Crystal record: CuHfNS (R-3m)

The starting structure is a calculated one from the Alexandria database (agm005216953).

Method
r2SCAN: meta-GGA DFT (our DFT code), gave the structure
HSE06: hybrid DFT (our DFT code), at the r2SCAN geometry
PBEsol: plane-wave DFT (our DFT code), relaxed for itself
MACE-MPA-0: machine-learned potential, relaxed for itself

Computing times, on virtual CPUs of a shared AMD EPYC server
Method | k-points | One run
r2SCAN (our DFT code) | 8×8×8 | 56 s on 1 CPU
PBEsol (our DFT code) | 8×8×8 | 34 s on 1 CPU
r2SCAN+D3(BJ) (our DFT code) | 8×8×8 | 38 s on 1 CPU
HSE06 (our DFT code) | 5×5×5 | 49 s on 2 CPUs
B1WC (VASP) | 5×5×5 | not given
MACE-MPA-0 | n/a | under 1 s on 1 CPU
One run is the wall time to compute the 8-atom cell from scratch, at fixed geometry with those k-points, plus any analysis of its bands, orbitals and charges, which differs between methods.

The formation energy's elemental references include the S8 molecule.

Properties
Property | r2SCAN | HSE06 | PBEsol | MACE-MPA-0
Band gap (eV) | 1.12 | 1.83 | 0.84 | n/a
Formation energy (eV/atom) | −1.283 | n/a | −1.169 | −1.134
Volume per atom (Å³) | 14.01 | n/a | 13.70 | 14.07
Mean static permittivity | 20.0 | n/a | 21.0 | n/a
Bulk modulus (GPa) | n/a | n/a | 157 | 130
Harmonic-mean electron mass (m_e) | 0.804 | n/a | 0.793 | n/a

In r2SCAN the gap is indirect; the valence edge is mainly S p and Cu d; the conduction edge is mainly Hf d.

Stability
At 0 K, r2SCAN finds no imaginary vibration at the zone centre.

Structure
The crystal is trigonal (R-3m). Its primitive cell in POSCAR format:
CuHfNS
1.0
3.6341 0 0
-1.817 -3.1472 0
0 2.0981 -9.7983
N S Cu Hf
2 2 2 2
Direct
0.6958 0.3917 0.0875
0.3042 0.6083 0.9125
0.8916 0.7833 0.6749
0.1084 0.2167 0.3251
0.8092 0.6185 0.4277
0.1908 0.3815 0.5723
0.623 0.2461 0.8691
0.377 0.7539 0.1309

Hf has 4 N at 2.14 Å.